Crystal record: TiRh6Al5 (Cmmm)

This crystal was built from TiRu6Al5 (Cmmm) by replacing Ru by Rh.

Structure relaxed by r2SCAN in the program VASP. Relaxed separately: PBEsol (GPAW), the machine-learned potential PET-OMat-S and optPBE-vdW (VASP).

Computing times, on virtual CPUs of a shared AMD EPYC server
Method | k-points | One run
r2SCAN (VASP) | 8×8×6 | not given
PBEsol (GPAW) | 8×8×6 | 2.5 min on 8 CPUs
optPBE-vdW (VASP) | 8×8×6 | not given
PET-OMat-S | n/a | under 1 s on 1 CPU
One run is the wall time to compute the 12-atom cell from scratch, at fixed geometry with those k-points, plus any analysis of its bands, orbitals and charges, which differs between methods.

optPBE-vdW is a nonlocal van der Waals functional whose exchange was fitted to molecular dimers. The density of states is a broadened average over interpolated bands, and can be 20% or more from the value at the Fermi level itself.

data_TiRh6Al5
_symmetry_space_group_name_H-M 'Cmmm'
_symmetry_Int_Tables_number 65
_cell_length_a 4.23
_cell_length_b 12.678
_cell_length_c 6.037
_cell_angle_alpha 90
_cell_angle_beta 90
_cell_angle_gamma 90
loop_
_atom_site_label
_atom_site_fract_x
_atom_site_fract_y
_atom_site_fract_z
Al1 0 0 0.5
Al2 0 0.3322 0
Al3 0 0.3341 0.5
Ti1 0 0 0
Rh1 0 0.5 0.2524
Rh2 0 0.1672 0.2521

At 0 K, PET-OMat-S finds no imaginary vibration at the zone centre.

Property | r2SCAN | PBEsol | PET-OMat-S | optPBE-vdW
Formation energy (eV/atom) | −1.136 | −1.037 | −1.046 | −1.036
Volume per atom (Å³) | 13.49 | 13.49 | 13.78 | 13.87
Bulk modulus (GPa) | n/a | n/a | 188 | n/a
Density of states within 0.4 eV of E_F (states/eV per atom) | 0.45 | 0.49 | n/a | 0.51

It has no band gap in r2SCAN, and the states at the Fermi level are mainly Rh d.